Sc2GaAl3P6 (P31m)

This crystal was modelled from In2GaAl3N6 (P31m; itself made from InN by substitution) by replacing N by P, then replacing In by Sc.

How was it computed?
r2SCAN: meta-GGA DFT (our DFT code), gave the structure
HSE06: hybrid DFT (our DFT code), relaxed for itself
PBEsol: plane-wave DFT (our DFT code), relaxed for itself
PET-OMat-S+D3(BJ): machine-learned potential, relaxed for itself

Computing times, on virtual CPUs of a shared Intel Xeon server
Method | k-points | One run
r2SCAN (our DFT code) | 4×4×4 | 58 s on 1 CPU
PBEsol (our DFT code) | 4×4×4 | 34 s on 1 CPU
r2SCAN+D3(BJ)-ATM (our DFT code) | 4×4×4 | 46 s on 1 CPU
r2SCAN-L (VASP) | 4×4×4 | not given
r2SCANh (our DFT code) | 3×3×3 | 79 s on 2 CPUs
HSE06 (our DFT code) | 3×3×3 | 1.8 min on 1 CPU
PET-OMat-S+D3(BJ) | n/a | under 1 s on 1 CPU
One run is the wall time to compute the 12-atom cell from scratch, at fixed geometry with those k-points, plus any analysis of its bands, orbitals and charges, which differs between methods. Semilocal runs correct the energies, forces and stresses of r2SCANh (our DFT code) and HSE06 (our DFT code) for a coarse k-mesh, and a single run's time leaves them out.

The formation energy's elemental references include orthorhombic P. The HSE06 k-mesh is coarse, which can put its gap about 0.05 eV off.

Where are the atoms?
Trigonal, P31m (No. 157), with a = 6.912 Å, c = 6.481 Å
P 2b (1/3, 2/3, 0.104), 3c (0, 0.3128, 0.633), 1a (0, 0, 0.125)
Al 3c (0, 0.3288, 0.997)
Ga 1a (0, 0, 0.493)
Sc 2b (1/3, 2/3, 0.503)

Sc has 4 P at 2.52 to 2.59 Å; Al has 4 P at 2.37 to 2.42 Å; Ga has 4 P at 2.34 to 2.38 Å.

What does the calculation predict?
Property | Method and value
Band gap (eV) | r2SCAN gives 1.98, HSE06 gives 2.59, PBEsol gives 1.60
Formation energy (eV/atom) | r2SCAN gives −0.788, HSE06 gives −0.778, PBEsol gives −0.605, PET-OMat-S+D3(BJ) gives −0.600
Volume per atom (Å³) | r2SCAN gives 22.34, HSE06 gives 22.36, PBEsol gives 22.07, PET-OMat-S+D3(BJ) gives 21.93
Mean static permittivity | r2SCAN gives 11.4, PBEsol gives 12.7
Bulk modulus (GPa) | HSE06 gives 80, PBEsol gives 77, PET-OMat-S+D3(BJ) gives 78
Harmonic-mean electron mass (m_e) | r2SCAN gives 1.333, PBEsol gives 1.204

In r2SCAN the gap is indirect; the valence edge is mainly P p; the conduction edge is mainly Sc d.

What is known of its stability?
At 0 K, r2SCAN finds no imaginary vibration at the zone centre.